Relaxed structures: AgCu2O4

The amount of Cd in AgCu2O4 was varied, by putting it in place of one Cu atom (site 1 of 2) in cells of 28 and 14 atoms. In each cell the atoms and the lattice relaxed.

AgCu2O4 (P-1), relaxed in PBEsol (VASP):
{"group": "P-1", "cell": {"a": 4.098, "b": 4.119, "c": 5.235, "alpha": 89.41, "beta": 89.4, "gamma": 84.24}, "sites": [["Ag", "1a", 0, 0, 0], ["Cu", "1f", 0.5, 0, 0.5], ["Cu", "1g", 0, 0.5, 0.5], ["O", "2i", 0.2397, 0.2396, 0.2665], ["O", "2i", 0.2466, 0.2465, 0.7341]]}

Cd substituting for Cu (site 1 of 2) in AgCu2O4 (P-1), 12.5% Cd, relaxed in PBEsol (VASP):
28
Lattice="-4.0813 3.5516 -5.1468 -4.4768 3.9495 5.2688 5.02 3.3827 4.4377" pbc="T T T"
Cd -1.806 3.509 -2.751
O -3.359 4.315 -1.511
O -5.076 6.288 -1.458
O 1.832 4.623 0.894
O -0.342 6.366 0.892
O 1.025 1.196 1.097
O -3.013 4.68 1.226
O -0.636 3.17 1.287
O -4.729 6.653 1.279
Cu 2.745 3.425 2.042
Cu 0.588 5.316 2.082
Cu -1.534 7.175 2.103
Cu -3.657 9.035 2.123
Cu 0.007 1.904 2.417
Cu -2.004 3.708 2.457
Cu -4.014 5.513 2.497
O 1.548 4.284 3.263
O -0.619 6.051 3.289
O -2.727 7.985 3.313
O -4.901 9.728 3.311
O -3.371 4.246 3.627
O -5.032 6.221 3.817
Ag 4.86 3.375 4.413
Ag 0.599 7.129 4.521
Ag 0.413 3.671 4.831
Ag -3.848 7.425 4.939
O 1.632 4.749 6.063
O -0.536 6.516 6.089

Cd substituting for Cu (site 1 of 2) in AgCu2O4 (P-1), 25% Cd, relaxed in PBEsol (VASP):
14
Lattice="-4.553 3.7917 0.0852 -5.2643 -2.9473 0.8381 4.6479 -0.259 4.7516" pbc="T T T"
Ag 0 0 0
Ag -4.909 0.422 0.462
O -1.181 -0.443 1.648
O -3.627 1.449 1.705
O -4.075 -1.744 1.951
O -6.025 -0.143 2.003
Cd 2.324 -0.129 2.376
Cu 0.047 1.766 2.418
Cu -0.308 -1.603 2.795
Cu -2.585 0.293 2.837
O 0.856 0.729 3.672
O -1.094 2.33 3.724
O -1.542 -0.864 3.97
O -3.989 1.029 4.027
